Relaxed structures: ReNiSn

The Re and Sn atoms of ReNiSn were arranged in different patterns on the sites that they share. All patterns used one cell of 12 atoms with 8 of these sites, and the atoms and the lattice relaxed.

ReNiSn (F-43m), spin-polarized, relaxed in r2SCAN (VASP):
{"group": "F-43m", "cell": {"a": 5.904}, "sites": [["Ni", "4d", 0.25, 0.25, 0.75], ["Re", "4a", 0, 0, 0], ["Sn", "4b", 0, 0, 0.5]]}

ReNiSn (P-42m), unstable to distortion according to a learned potential, relaxed in PBEsol (VASP):
{"group": "P-42m", "cell": {"a": 5.805, "c": 5.845}, "sites": [["Ni", "4n", 0.2427, 0.2427, 0.7515], ["Re", "1a", 0, 0, 0], ["Re", "1b", 0.5, 0.5, 0.5], ["Re", "2f", 0, 0.5, 0.5], ["Sn", "1c", 0, 0, 0.5], ["Sn", "1d", 0.5, 0.5, 0], ["Sn", "2e", 0, 0.5, 0]]}

ReNiSn (P-43m), spin-polarized, unstable to distortion according to a learned potential, relaxed in PBEsol (VASP):
{"group": "P-43m", "cell": {"a": 5.82}, "sites": [["Ni", "4e", 0.2465, 0.2465, 0.2465], ["Re", "1a", 0, 0, 0], ["Re", "3d", 0, 0, 0.5], ["Sn", "1b", 0.5, 0.5, 0.5], ["Sn", "3c", 0, 0.5, 0.5]]}

ReNiSn (P4/nmm), relaxed in r2SCAN (VASP):
{"group": "P4/nmm", "origin": 2, "cell": {"a": 4.055, "c": 6.071}, "sites": [["Ni", "2c", 0.25, 0.25, 0.754], ["Re", "2a", 0.25, 0.75, 0], ["Sn", "2b", 0.25, 0.75, 0.5]]}

ReNiSn (P4/nmm), relaxed in PBEsol (VASP):
{"group": "P4/nmm", "origin": 2, "cell": {"a": 4.041, "c": 6.037}, "sites": [["Ni", "2c", 0.25, 0.25, 0.7544], ["Re", "2a", 0.25, 0.75, 0], ["Sn", "2b", 0.25, 0.75, 0.5]]}
